Relaxed structures: GeSi5

In GeSi5, every Ge atom was replaced by C or Sn. Each began in the structure of GeSi5, and the atoms and the lattice relaxed within its symmetry.

GeSi5 (Cmc21), relaxed in r2SCAN (VASP):
{"group": "Cmc2_1", "cell": {"a": 3.855, "b": 10.774, "c": 12.732}, "sites": [["Ge", "4a", 0, 0.032, 0.0924], ["Si", "4a", 0, 0.0263, 0.408], ["Si", "4a", 0, 0.2392, 0.4442], ["Si", "4a", 0, 0.2476, 0.0529], ["Si", "4a", 0, 0.4259, 0.3435], ["Si", "4a", 0, 0.4281, 0.159]]}

GeSi5 (Cmc21), relaxed in PBEsol (VASP):
{"group": "Cmc2_1", "cell": {"a": 3.852, "b": 10.763, "c": 12.715}, "sites": [["Ge", "4a", 0, 0.0325, 0.0925], ["Si", "4a", 0, 0.0261, 0.4081], ["Si", "4a", 0, 0.2392, 0.4441], ["Si", "4a", 0, 0.2482, 0.0527], ["Si", "4a", 0, 0.4258, 0.3436], ["Si", "4a", 0, 0.4285, 0.1589]]}

GeSi5 (Cmc21), relaxed in LDA (GPAW):
{"group": "Cmc2_1", "cell": {"a": 3.831, "b": 10.714, "c": 12.641}, "sites": [["Ge", "4a", 0, 0.0321, 0.0924], ["Si", "4a", 0, 0.0266, 0.4077], ["Si", "4a", 0, 0.2394, 0.4442], ["Si", "4a", 0, 0.248, 0.0529], ["Si", "4a", 0, 0.426, 0.3437], ["Si", "4a", 0, 0.4281, 0.1591]]}

CSi5 (Cmc21), relaxed in r2SCAN (VASP):
{"group": "Cmc2_1", "cell": {"a": 3.521, "b": 10.033, "c": 12.101}, "sites": [["C", "4a", 0, 0.0108, 0.0852], ["Si", "4a", 0, 0.0389, 0.4283], ["Si", "4a", 0, 0.2043, 0.0658], ["Si", "4a", 0, 0.2637, 0.4459], ["Si", "4a", 0, 0.4323, 0.1409], ["Si", "4a", 0, 0.4475, 0.334]]}

CSi5 (Cmc21), relaxed in PBEsol (VASP):
{"group": "Cmc2_1", "cell": {"a": 3.49, "b": 10.009, "c": 12.115}, "sites": [["C", "4a", 0, 0.012, 0.0865], ["Si", "4a", 0, 0.0366, 0.4305], ["Si", "4a", 0, 0.2053, 0.0672], ["Si", "4a", 0, 0.2627, 0.4444], ["Si", "4a", 0, 0.434, 0.139], ["Si", "4a", 0, 0.4462, 0.3324]]}

CSi5 (Cmc21), relaxed in LDA (GPAW):
{"group": "Cmc2_1", "cell": {"a": 3.47, "b": 9.961, "c": 12.044}, "sites": [["C", "4a", 0, 0.0111, 0.0861], ["Si", "4a", 0, 0.0377, 0.4301], ["Si", "4a", 0, 0.2045, 0.0677], ["Si", "4a", 0, 0.2635, 0.4447], ["Si", "4a", 0, 0.4336, 0.1391], ["Si", "4a", 0, 0.4469, 0.3323]]}

SnSi5 (Cmc21), relaxed in r2SCAN (VASP):
{"group": "Cmc2_1", "cell": {"a": 3.95, "b": 11.052, "c": 13.035}, "sites": [["Si", "4a", 0, 0.017, 0.4031], ["Si", "4a", 0, 0.2262, 0.4412], ["Si", "4a", 0, 0.2654, 0.0464], ["Si", "4a", 0, 0.4155, 0.3461], ["Si", "4a", 0, 0.4242, 0.1658], ["Sn", "4a", 0, 0.043, 0.0974]]}

SnSi5 (Cmc21), relaxed in PBEsol (VASP):
{"group": "Cmc2_1", "cell": {"a": 3.945, "b": 11.029, "c": 12.997}, "sites": [["Si", "4a", 0, 0.0173, 0.4029], ["Si", "4a", 0, 0.2265, 0.4411], ["Si", "4a", 0, 0.2659, 0.046], ["Si", "4a", 0, 0.4156, 0.3467], ["Si", "4a", 0, 0.4245, 0.166], ["Sn", "4a", 0, 0.0432, 0.0973]]}

SnSi5 (Cmc21), relaxed in LDA (GPAW):
{"group": "Cmc2_1", "cell": {"a": 3.92, "b": 10.967, "c": 12.908}, "sites": [["Si", "4a", 0, 0.0172, 0.4031], ["Si", "4a", 0, 0.2266, 0.441], ["Si", "4a", 0, 0.2656, 0.0461], ["Si", "4a", 0, 0.4156, 0.3465], ["Si", "4a", 0, 0.4248, 0.1658], ["Sn", "4a", 0, 0.0434, 0.0975]]}

SnSi5 (Cmc21), held on the lattice of GeSi5, relaxed in r2SCAN (VASP):
{"group": "Cmc2_1", "cell": {"a": 3.855, "b": 10.774, "c": 12.732}, "sites": [["Si", "4a", 0, 0.0087, 0.4046], ["Si", "4a", 0, 0.2189, 0.4377], ["Si", "4a", 0, 0.2735, 0.0439], ["Si", "4a", 0, 0.4088, 0.3456], ["Si", "4a", 0, 0.4289, 0.1665], ["Sn", "4a", 0, 0.0528, 0.1017]]}

SnSi5 (Cmc21), held on the lattice of GeSi5, relaxed in PBEsol (VASP):
{"group": "Cmc2_1", "cell": {"a": 3.852, "b": 10.763, "c": 12.715}, "sites": [["Si", "4a", 0, 0.0065, 0.4055], ["Si", "4a", 0, 0.2172, 0.4368], ["Si", "4a", 0, 0.2761, 0.0427], ["Si", "4a", 0, 0.4074, 0.3457], ["Si", "4a", 0, 0.4307, 0.1665], ["Sn", "4a", 0, 0.0557, 0.1028]]}

SnSi5 (Cmc21), held on the lattice of GeSi5, relaxed in LDA (GPAW):
{"group": "Cmc2_1", "cell": {"a": 3.831, "b": 10.714, "c": 12.641}, "sites": [["Si", "4a", 0, 0.0073, 0.4054], ["Si", "4a", 0, 0.218, 0.4369], ["Si", "4a", 0, 0.2749, 0.0432], ["Si", "4a", 0, 0.408, 0.3457], ["Si", "4a", 0, 0.4305, 0.1663], ["Sn", "4a", 0, 0.0548, 0.1025]]}
